Relaxed structures: Ga2AlN3

One point defect at a time was put into Ga2AlN3: N vacancy (site 1 of 3); Ga-on-Al antisite; Al-on-Ga antisite (site 2 of 2). The perfect cell has 24 atoms. Its lattice was held, and the atoms relaxed.

Ga2AlN3 (Cmc21), relaxed in PBEsol (VASP):
{"group": "Cmc2_1", "cell": {"a": 3.158, "b": 16.396, "c": 5.127}, "sites": [["Al", "4a", 0, 0.1108, 0.998], ["Ga", "4a", 0, 0.2224, 0.4987], ["Ga", "4a", 0, 0.4447, 0.9994], ["N", "4a", 0, 0.1109, 0.3682], ["N", "4a", 0, 0.2197, 0.8791], ["N", "4a", 0, 0.4421, 0.3817]]}

A neutral N vacancy (site 1 of 3) in Ga2AlN3 (Cmc21), 24-atom cell, relaxed in PBEsol (VASP):
23
Lattice="-3.158 0 5.1265 -3.158 0 -5.1265 -1.579 -8.1978 0" pbc="T T T"
N -4.738 -6.378 -3.218
N -3.159 -3.601 -3.182
Ga -3.08 -7.241 -2.594
Ga -4.739 -4.546 -2.572
Al -3.153 -1.805 -2.567
N -3.156 -1.822 -0.672
N -6.317 -7.247 -0.587
N -3.15 -7.247 -0.59
N -4.737 -4.593 -0.605
N -1.579 -4.605 -0.627
Al -4.734 -6.384 -0.065
Al -1.576 -6.377 0.01
Ga -6.323 -3.645 -0.004
Ga -3.152 -3.648 -0.004
Ga -4.733 -0.912 0.003
Ga -1.579 -0.912 0.004
N -3.169 -3.614 1.947
N -1.583 -0.952 1.961
N -4.731 -0.937 1.96
Ga -3.232 -7.256 2.532
Ga -4.749 -4.635 2.53
Al -3.162 -1.817 2.559
N -3.156 -1.819 4.455

A neutral Ga-on-Al antisite in Ga2AlN3 (Cmc21), 24-atom cell, relaxed in PBEsol (VASP):
24
Lattice="-3.158 0 5.1265 -3.158 0 -5.1265 -1.579 -8.1978 0" pbc="T T T"
N -4.737 -6.375 -3.192
N -3.161 -3.602 -3.187
Ga -3.155 -7.299 -2.566
Ga -4.737 -4.543 -2.559
Al -3.159 -1.818 -2.576
N -3.16 -1.822 -0.681
N -6.287 -7.27 -0.617
N -3.187 -7.271 -0.616
N -4.738 -4.592 -0.611
N -1.578 -4.554 -0.638
Al -4.737 -6.379 -0.007
Ga -1.579 -6.378 -0.003
Ga -6.314 -3.637 -0.007
Ga -3.16 -3.641 -0.006
Ga -4.734 -0.913 -0.004
Ga -1.582 -0.916 -0.006
N -4.737 -6.38 1.89
N -3.155 -3.602 1.941
N -4.737 -0.953 1.953
N -1.579 -0.953 1.952
Ga -4.737 -4.548 2.546
Ga -3.162 -7.299 2.56
Al -3.158 -1.817 2.551
N -3.156 -1.814 4.447

A neutral Al-on-Ga antisite (site 2 of 2) in Ga2AlN3 (Cmc21), 24-atom cell, relaxed in PBEsol (VASP):
24
Lattice="-3.158 0 5.1265 -3.158 0 -5.1265 -1.579 -8.1978 0" pbc="T T T"
N -4.733 -6.381 -3.235
N -3.158 -3.601 -3.18
Ga -3.158 -7.297 -2.555
Ga -4.737 -4.551 -2.569
Al -3.161 -1.813 -2.574
N -3.129 -1.795 -0.667
N -3.158 -7.289 -0.585
N -6.316 -7.248 -0.615
N -4.735 -4.591 -0.616
N -1.581 -4.598 -0.617
Al -4.735 -6.385 -0.011
Al -1.581 -6.388 -0.01
Ga -6.319 -3.64 -0.007
Ga -3.155 -3.636 -0.006
Ga -4.737 -0.905 -0.005
Al -1.579 -0.908 -0.011
N -4.741 -6.381 1.891
N -3.158 -3.602 1.948
N -1.579 -0.955 1.909
N -4.737 -0.951 1.955
Ga -3.158 -7.3 2.549
Ga -4.738 -4.551 2.558
Al -3.155 -1.813 2.553
N -3.187 -1.796 4.461
